TaFe2Al (P4/mmm)

TaFe2Al was built from VFe2Al (P4/mmm) by replacing V by Ta.

How was it computed?
Structure relaxed by r2SCAN in our DFT code. Relaxed separately: the hybrid HSE06 (our DFT code), PBEsol (our DFT code) and the machine-learned potential PET-OMat-S.

Computing times, on virtual CPUs of a shared Intel Xeon server
Method | k-points | One run
r2SCAN (our DFT code) | 14×14×7 | 2.2 min on 1 CPU
r2SCAN (VASP) | 14×14×7 | not given
PBEsol (our DFT code) | 14×14×7 | 86 s on 1 CPU
TPSS (VASP) | 14×14×7 | not given
MGGAC (VASP) | 14×14×7 | not given
HSE06 (our DFT code) | 13×13×7 | 1.8 min on 6 CPUs
RPA@PBEsol (VASP) | n/a | not given
PET-OMat-S | n/a | under 1 s on 1 CPU
One run is the wall time to compute the 4-atom cell from scratch, at fixed geometry with those k-points, plus any analysis of its bands, orbitals and charges, which differs between methods. The RPA's time for a cell covers about twenty starts of its program, on the primitive cell and several k-meshes, which count as one run.

The properties listed below are for a state with no moment on Fe.

Where are the atoms?
Tetragonal, P4/mmm (No. 123), with a = 2.974 Å, c = 5.785 Å
Al 1c (1/2, 1/2, 0)
Ta 1d (1/2, 1/2, 1/2)
Fe 2g (0, 0, 0.249)

What is known of its stability?
At 0 K, r2SCAN finds no imaginary vibration at the zone centre. The RPA's numerical error is about 5 meV per atom in a crystal with a clear gap and 15 in one without (40 in a magnetic metal), or at times three times that, so it doesn't resolve smaller differences. Its formation energies count from magnetic elements whose own energies can be 0.1 to 0.2 eV per atom off. In RPA@PBEsol (VASP), at the r2SCAN geometry and so with some strain energy, this crystal's formation energy from the elements is −0.306 eV/atom.

What does the calculation predict?
Property | r2SCAN | HSE06 | PBEsol | PET-OMat-S
Formation energy (eV/atom) | −0.166 | 0.094 | −0.398 | −0.352
Volume per atom (Å³) | 12.80 | 12.73 | 12.65 | 13.05
Bulk modulus (GPa) | n/a | 224 | 223 | 207
Shear modulus (GPa) | n/a | 161 | 124 | 108
Debye temperature from elasticity (K) | n/a | 555 | 488 | 459
Highest TO phonon at Γ (cm⁻¹) | 391 | 398 | 385 | 373

It has no band gap in r2SCAN. It has none in HSE06 either.